Computed properties of YScInN3 (Pmmn)

The starting structure is that of ScN (Fm-3m), with 1/3 of the Sc replaced by Y and 1/3 of the Sc replaced by In in one ordered arrangement.

Method
The geometry is from HSE06 (our DFT code, 420 eV cutoff) under symmetry constraints. Single-point runs followed with LAK (VASP). Values from r2SCAN (our DFT code) and the machine-learned potential PET-OMat-S follow a separate relaxation.

Computing times, on virtual CPUs of a shared AMD EPYC server
Method | k-points | One run
HSE06 (our DFT code) | 8×6×3 | 58 s on 4 CPUs
r2SCAN (our DFT code) | 8×6×3 | 48 s on 1 CPU
LAK (VASP) | 8×6×3 | not given
SCAN+rVV10 (VASP) | 8×6×3 | not given
HISS (our DFT code) | 5×3×2 | 62 s on 1 CPU
PET-OMat-S | n/a | under 1 s on 1 CPU
One run is the wall time to compute the 12-atom cell from scratch, at fixed geometry with those k-points, plus any analysis of its bands, orbitals and charges, which differs between methods. Semilocal runs correct the energies, forces and stresses of HISS (our DFT code) for a coarse k-mesh, and a single run's time leaves them out.

Structure
The crystal is orthorhombic, Pmmn (No. 59, origin choice 1), with a = 3.305 Å, b = 4.715 Å, c = 9.845 Å. Its sites are N 2b (1/2, 0, 0.415), 2b (0, 1/2, 0.236), 2b (1/2, 0, 0.075); Sc 2a (0, 0, 0.923); Y 2a (0, 0, 0.592); In 2a (0, 0, 0.244). Y has 6 N at 2.36 to 2.40 Å; Sc has 6 N at 2.23 to 2.36 Å; In has 6 N at 2.34 to 2.36 Å.

Properties
Property | Method and value
Band gap (eV) | HSE06 gives 2.26, r2SCAN gives 1.61, LAK gives 1.83
Formation energy (eV/atom) | HSE06 gives −1.175, r2SCAN gives −1.318, PET-OMat-S gives −1.126
Volume per atom (Å³) | HSE06 gives 12.78, r2SCAN gives 12.91, PET-OMat-S gives 13.12
Bulk modulus (GPa) | PET-OMat-S gives 165
Harmonic-mean electron mass (m_e) | r2SCAN gives 0.422
Shear modulus (GPa) | PET-OMat-S gives 97
Debye temperature from elasticity (K) | PET-OMat-S gives 558
Highest TO phonon at Γ (cm⁻¹) | PET-OMat-S gives 572

Stability
At 0 K, PBEsol in our DFT code finds no imaginary vibration at the zone centre.